Relaxed structures: La4Al3Ga

In La4Al3Ga, every Ga atom was replaced by Cd or In. Each began in the structure of La4Al3Ga, and the atoms and the lattice relaxed within its symmetry.

La4Al3Ga (C2/m), relaxed in r2SCAN+SOC (our DFT code):
{"group": "C2/m", "cell": {"a": 7.715, "b": 9.47, "c": 5.749, "beta": 90.09}, "sites": [["Al", "2c", 0, 0, 0.5], ["Al", "4i", 0.1998, 0.5, 0.7484], ["Ga", "2a", 0, 0, 0], ["La", "8j", 0.1642, 0.3228, 0.2482]]}

La4Al3Ga (C2/m), relaxed in HSE06 (our DFT code):
{"group": "C2/m", "cell": {"a": 7.717, "b": 9.418, "c": 5.816, "beta": 90.02}, "sites": [["Al", "2c", 0, 0, 0.5], ["Al", "4i", 0.1994, 0.5, 0.2519], ["Ga", "2a", 0, 0, 0], ["La", "8j", 0.163, 0.3239, 0.7515]]}

La4Al3Ga (C2/m), relaxed in rev-vdW-DF2 (CP2K):
{"group": "C2/m", "cell": {"a": 7.702, "b": 9.497, "c": 5.795, "beta": 90.0}, "sites": [["Al", "2c", 0, 0, 0.5], ["Al", "4i", 0.1981, 0.5, 0.7479], ["Ga", "2a", 0, 0, 0], ["La", "8j", 0.1639, 0.3208, 0.2485]]}

La4Al3Cd (C2/m), relaxed in PBEsol (our DFT code):
{"group": "C2/m", "cell": {"a": 7.805, "b": 9.35, "c": 5.697, "beta": 90.09}, "sites": [["Al", "2c", 0, 0, 0.5], ["Al", "4i", 0.1947, 0.5, 0.2504], ["Cd", "2a", 0, 0, 0], ["La", "8j", 0.1589, 0.3233, 0.7455]]}

La4Al3Cd (C2/m), relaxed in rev-vdW-DF2 (CP2K):
{"group": "C2/m", "cell": {"a": 7.888, "b": 9.502, "c": 5.84, "beta": 90.22}, "sites": [["Al", "2c", 0, 0, 0.5], ["Al", "4i", 0.1978, 0.5, 0.2512], ["Cd", "2a", 0, 0, 0], ["La", "8j", 0.1566, 0.322, 0.7455]]}

La4Al3In (C2/m), relaxed in PBEsol (our DFT code):
{"group": "C2/m", "cell": {"a": 7.785, "b": 9.377, "c": 5.754, "beta": 90.35}, "sites": [["Al", "2c", 0, 0, 0.5], ["Al", "4i", 0.1894, 0.5, 0.2561], ["In", "2a", 0, 0, 0], ["La", "8j", 0.1634, 0.3208, 0.7477]]}

La4Al3In (C2/m), relaxed in r2SCAN+SOC (our DFT code):
{"group": "C2/m", "cell": {"a": 7.891, "b": 9.48, "c": 5.869, "beta": 90.41}, "sites": [["Al", "2c", 0, 0, 0.5], ["Al", "4i", 0.1945, 0.5, 0.2569], ["In", "2a", 0, 0, 0], ["La", "8j", 0.1603, 0.3222, 0.7477]]}

La4Al3In (C2/m), relaxed in HSE06 (our DFT code):
{"group": "C2/m", "cell": {"a": 7.891, "b": 9.423, "c": 5.927, "beta": 90.45}, "sites": [["Al", "2c", 0, 0, 0.5], ["Al", "4i", 0.1953, 0.5, 0.2573], ["In", "2a", 0, 0, 0], ["La", "8j", 0.1583, 0.3236, 0.7477]]}

La4Al3In (C2/m), relaxed in rev-vdW-DF2 (CP2K):
{"group": "C2/m", "cell": {"a": 7.866, "b": 9.507, "c": 5.903, "beta": 90.52}, "sites": [["Al", "2c", 0, 0, 0.5], ["Al", "4i", 0.192, 0.5, 0.2579], ["In", "2a", 0, 0, 0], ["La", "8j", 0.1606, 0.3196, 0.7482]]}
